Relaxed structures: Cs2H2SSe

One point defect at a time was put into Cs2H2SSe: H vacancy (next to 1 S); Se vacancy; H interstitial. The perfect cell has 36 atoms. Its lattice was held, and the atoms relaxed.

Cs2H2SSe (P1), relaxed in HSE06:
36
Lattice="-0.0196 -11.0709 0.0071 6.3975 -5.4069 7.3214 -8.5451 -5.4083 7.316" pbc="T T T"
Cs -2.008 -8.279 3.484
Cs 2.973 -8.278 3.486
Cs -1.998 -2.743 3.48
Cs 2.983 -2.743 3.482
Se 0.505 -11.043 3.643
Se 0.515 -5.508 3.64
H -0.566 -11.072 4.648
H -0.556 -5.537 4.644
H -5.186 -13.693 6.271
H -0.205 -13.693 6.273
H 4.776 -13.692 6.275
H -5.176 -8.158 6.268
H -0.195 -8.157 6.27
H 4.786 -8.157 6.271
S -6.154 -13.727 7.202
S -1.173 -13.726 7.204
S 3.808 -13.726 7.206
S -6.144 -8.191 7.198
S -1.163 -8.191 7.2
S 3.817 -8.19 7.202
Cs -3.568 -10.951 7.282
Cs 1.413 -10.95 7.284
Cs -3.558 -5.415 7.279
Cs 1.423 -5.415 7.281
Cs -0.591 -13.686 10.803
Cs -0.582 -8.151 10.8
Se -3.059 -16.451 10.961
Se 1.921 -16.45 10.963
Se -3.05 -10.915 10.958
Se 1.931 -10.915 10.96
H -4.13 -16.48 11.966
H 0.85 -16.48 11.968
H -4.121 -10.945 11.962
H 0.86 -10.944 11.964
Cs -2.151 -16.358 14.602
Cs -2.141 -10.823 14.599

Cs2H2SSe (P1), relaxed in r2SCAN:
36
Lattice="-0.0185 -11.0422 -0.0438 6.4223 -5.3599 7.2834 -8.3661 -5.3602 7.0934" pbc="T T T"
Cs -1.954 -8.254 3.389
Cs -1.945 -2.732 3.411
Cs 2.975 -8.253 3.452
Cs 2.985 -2.732 3.474
Se 0.521 -11.012 3.571
Se 0.53 -5.491 3.592
H -0.536 -11.063 4.587
H -0.527 -5.542 4.609
H -5.014 -13.584 6.006
H -5.005 -8.063 6.028
H -0.084 -13.584 6.069
H 4.845 -13.584 6.132
H -0.075 -8.063 6.091
H 4.854 -8.063 6.154
S -5.972 -13.647 6.948
S -1.042 -13.647 7.011
S -5.962 -8.126 6.97
S -1.033 -8.126 7.033
S 3.887 -13.647 7.075
Cs -3.44 -10.877 7.096
S 3.897 -8.126 7.097
Cs -3.431 -5.356 7.118
Cs 1.49 -10.877 7.159
Cs 1.499 -5.356 7.181
Cs -0.461 -13.614 10.609
Cs -0.452 -8.092 10.631
Se -2.916 -16.372 10.727
Se -2.906 -10.851 10.749
Se 2.014 -16.372 10.791
Se 2.023 -10.851 10.813
H -3.973 -16.423 11.744
H 0.957 -16.423 11.808
H -3.964 -10.902 11.766
H 0.966 -10.902 11.829
Cs -1.947 -16.237 14.316
Cs -1.938 -10.716 14.338

Cs2H2SSe (P1), relaxed in r2SCAN+rVV10:
36
Lattice="-0.0125 -11.0511 -0.0032 6.4064 -5.3946 7.3046 -7.9263 -5.3879 6.7542" pbc="T T T"
Cs -1.784 -8.275 3.301
Cs -1.778 -2.75 3.303
Se 0.613 -11.039 3.548
Cs 2.994 -8.278 3.485
Se 0.619 -5.513 3.549
Cs 3 -2.752 3.486
H -0.457 -11.07 4.555
H -0.45 -5.544 4.557
H -4.651 -13.62 5.76
H -4.645 -8.095 5.762
H 0.127 -13.623 5.944
H 0.133 -8.097 5.945
H 4.904 -13.625 6.127
H 4.911 -8.099 6.129
S -5.612 -13.687 6.701
S -5.606 -8.161 6.702
S -0.834 -13.689 6.884
Cs -3.169 -10.915 6.897
S -0.828 -8.163 6.886
Cs -3.162 -5.389 6.899
S 3.943 -13.691 7.068
Cs 1.609 -10.917 7.08
S 3.949 -8.166 7.069
Cs 1.615 -5.391 7.082
Cs -0.155 -13.668 10.422
Cs -0.149 -8.142 10.424
Se -2.536 -16.429 10.485
Se -2.53 -10.904 10.487
Se 2.242 -16.431 10.669
Se 2.248 -10.906 10.67
H -3.605 -16.46 11.493
H -3.599 -10.934 11.494
H 1.172 -16.462 11.676
H 1.178 -10.936 11.678
Cs -1.54 -16.307 14.018
Cs -1.534 -10.781 14.02

A neutral H vacancy (next to 1 S) in Cs2H2SSe (P1), 36-atom cell, spin-polarized, relaxed in HSE06:
35
Lattice="-0.0196 -11.0709 0.0071 6.3975 -5.4069 7.3214 -8.5451 -5.4083 7.316" pbc="T T T"
Cs -2.02 -8.205 3.445
Cs -2.011 -2.672 3.439
Cs 2.971 -8.183 3.461
Cs 2.977 -2.686 3.453
Se 0.503 -10.968 3.591
Se 0.494 -5.433 3.595
H -0.566 -11.007 4.597
H -0.558 -5.469 4.619
H -5.201 -13.614 6.227
H -0.21 -13.636 6.23
H 4.769 -13.613 6.237
H -5.191 -8.098 6.225
H -0.2 -8.11 6.227
H 4.786 -8.106 6.232
Cs -3.603 -16.415 7.246
S -6.165 -13.657 7.163
S -1.182 -13.662 7.157
S 3.794 -13.659 7.161
Cs -3.574 -10.881 7.243
Cs 1.4 -10.888 7.239
S -6.158 -8.125 7.159
S -1.172 -8.116 7.154
S 3.809 -8.13 7.154
Cs 1.42 -5.354 7.233
Cs -0.606 -13.62 10.76
Cs -0.596 -8.076 10.755
Se -3.076 -16.38 10.923
Se 1.904 -16.376 10.924
Se -3.054 -10.844 10.921
Se 1.908 -10.844 10.915
H -4.152 -16.4 11.92
H 0.841 -16.42 11.937
H 0.836 -10.87 11.919
Cs -2.174 -10.757 14.539
Cs -2.159 -16.294 14.56

A neutral H vacancy (next to 1 S) in Cs2H2SSe (P1), 36-atom cell, spin-polarized, relaxed in PBEsol:
35
Lattice="-0.0145 -10.7505 -0.2689 6.3877 -5.0711 7.0254 -8.2822 -5.0701 6.8089" pbc="T T T"
Cs -1.98 -7.957 3.102
Cs 2.905 -7.943 3.156
Cs -1.991 -2.536 3.183
Se 0.497 -10.653 3.264
Cs 2.95 -2.614 3.309
Se 0.46 -5.242 3.38
H -5.338 -11.041 4.356
H -0.421 -11.011 4.377
H -5.318 -5.626 4.449
H -0.531 -5.459 4.462
H -4.91 -12.989 5.468
H -0.021 -12.971 5.531
H 4.779 -12.781 5.601
H -4.901 -7.652 5.595
H 4.709 -7.155 5.599
H -0.073 -7.47 5.653
S -5.883 -12.937 6.414
Cs -3.382 -15.681 6.54
S -1 -12.975 6.473
Cs 1.515 -15.701 6.623
S 3.88 -12.989 6.601
S -5.846 -7.577 6.568
S -0.989 -7.607 6.646
S 3.931 -7.58 6.642
Cs -3.358 -10.303 6.735
Cs 1.511 -10.288 6.749
Cs -0.529 -13.002 10.048
Se -2.933 -15.727 10.127
Se 1.911 -15.676 10.249
Cs -0.528 -7.674 10.188
Se 1.957 -10.32 10.342
Se -2.947 -10.409 10.382
H -3.997 -15.83 11.154
Cs -1.877 -20.726 13.502
Cs -1.874 -15.314 13.586

A neutral H vacancy (next to 1 S) in Cs2H2SSe (P1), 36-atom cell, spin-polarized, relaxed in r2SCAN:
35
Lattice="-0.0185 -11.0422 -0.0438 6.4223 -5.3599 7.2834 -8.3661 -5.3602 7.0934" pbc="T T T"
Cs -1.972 -8.189 3.352
Cs 2.968 -8.164 3.424
Cs -1.96 -2.663 3.37
Cs 2.978 -2.682 3.446
Se 0.516 -10.942 3.524
Se 0.502 -5.422 3.548
H -0.539 -11 4.544
H -0.539 -5.475 4.58
H -5.034 -13.513 5.963
H -0.093 -13.519 6.021
H -5.018 -8.009 5.988
H -0.089 -8.004 6.047
H 4.839 -13.506 6.099
H 4.862 -8.015 6.111
S -5.985 -13.58 6.911
S -5.973 -8.062 6.934
Cs -3.47 -16.33 7.036
S -1.048 -13.582 6.966
S 3.876 -13.575 7.035
S -1.043 -8.054 6.993
S 3.894 -8.054 7.045
Cs 1.48 -16.331 7.089
Cs -3.449 -10.813 7.069
Cs 1.475 -10.808 7.118
Cs -0.478 -13.547 10.567
Cs -0.477 -8.027 10.594
Se -2.934 -16.303 10.69
Se -2.914 -10.793 10.724
Se 1.995 -16.31 10.758
Se 2.002 -10.782 10.772
H -3.997 -16.352 11.701
H 0.935 -16.348 11.772
H 0.943 -10.831 11.788
Cs -1.983 -21.692 14.241
Cs -1.953 -16.171 14.275
